Relaxed structures: MoB4

One point defect at a time was put into MoB4: B vacancy; Mo vacancy; H interstitial. The perfect cell has 40 atoms. Its lattice was held, and the atoms relaxed.

A neutral B vacancy in MoB4 (Immm), 40-atom cell, relaxed in PBEsol:
39
Lattice="0 4.9498 -5.7565 0 4.9498 5.7565 5.8816 -4.9498 0" pbc="T T T"
B 4.317 1.743 -5.059
B 1.446 3.555 -4.751
B 2.977 1.036 -3.859
B 2.945 4.116 -3.672
B 0 4.068 -3.64
Mo 1.48 2.456 -2.88
Mo 4.409 2.469 -2.89
B 2.968 0.806 -2.113
B 0 5.749 -2.069
B 2.967 3.889 -1.906
B 0 3.958 -1.935
B 1.46 1.438 -0.988
B 4.436 1.435 -0.98
B 1.446 6.385 -0.98
B 4.399 -1.66 -0.781
B 1.483 3.29 -0.781
B 4.435 3.308 -0.787
Mo 0 0.023 0.024
Mo 2.938 0.012 -0.008
Mo 0 4.943 0.019
Mo 2.944 4.961 -0.008
B 1.565 1.743 0.697
B 4.418 1.656 0.787
B 1.464 6.605 0.787
B 4.411 -1.434 0.982
B 1.471 3.516 0.982
B 4.436 3.555 1.005
B 2.905 1.036 1.897
B 0 5.961 1.931
B 0 4.082 2.087
B 2.937 4.116 2.084
Mo 1.473 2.469 2.867
Mo 4.401 2.456 2.876
B 2.914 0.806 3.643
B 0 5.804 3.704
B 0 3.927 3.893
B 2.914 3.889 3.851
B 4.422 1.438 4.769
B 1.447 3.308 4.969

A neutral Mo vacancy in MoB4 (Immm), 40-atom cell, relaxed in PBEsol:
{"group": "Fmmm", "cell": {"a": 9.9, "b": 11.513, "c": 11.763}, "sites": [["B", "16o", 0.0921, 0.1689, 0], ["B", "16o", 0.0954, 0.1735, 0.5], ["B", "32p", 0.0948, 0.1725, 0.2503], ["B", "32p", 0.1515, 0.0766, 0.1203], ["B", "32p", 0.1563, 0.0769, 0.3752], ["Mo", "4b", 0, 0, 0.5], ["Mo", "8i", 0, 0, 0.2529], ["Mo", "16j", 0.25, 0.25, 0.1235]]}

A neutral H interstitial in MoB4 (Immm), 40-atom cell, relaxed in PBEsol:
41
Lattice="0 4.9498 -5.7565 0 4.9498 5.7565 5.8816 -4.9498 0" pbc="T T T"
B 4.455 1.537 -4.887
B 1.51 3.421 -4.89
B 2.976 0.972 -3.809
B 0.045 4.024 -3.783
B 2.976 3.991 -3.827
B 0.038 5.899 -3.791
Mo 1.506 2.484 -2.902
Mo 4.447 2.484 -2.902
B 2.976 4.076 -2.083
B 2.976 0.929 -2.028
B 0.026 4.022 -2.016
B 0.033 5.898 -2.009
B 4.442 -1.529 -0.91
B 1.497 1.534 -0.919
B 4.456 1.533 -0.919
B 1.448 3.409 -0.924
B 4.506 3.408 -0.924
B 1.498 6.487 -0.912
Mo 0.028 -0.003 -0.022
Mo 2.976 0.016 -0.022
H 2.991 3.177 -0.022
Mo 0.042 4.947 -0.022
Mo 2.977 4.913 -0.022
B 4.442 -1.529 0.867
B 1.497 1.534 0.875
B 4.456 1.533 0.876
B 1.448 3.409 0.88
B 4.506 3.408 0.88
B 1.498 6.487 0.869
B 2.976 0.929 1.985
B 0.026 4.022 1.972
B 2.976 4.076 2.04
B 0.033 5.898 1.966
Mo 1.506 2.484 2.859
Mo 4.447 2.484 2.859
B 0.045 4.024 3.74
B 0.038 5.899 3.748
B 2.976 0.972 3.766
B 2.976 3.991 3.784
B 4.455 1.537 4.844
B 1.51 3.421 4.847
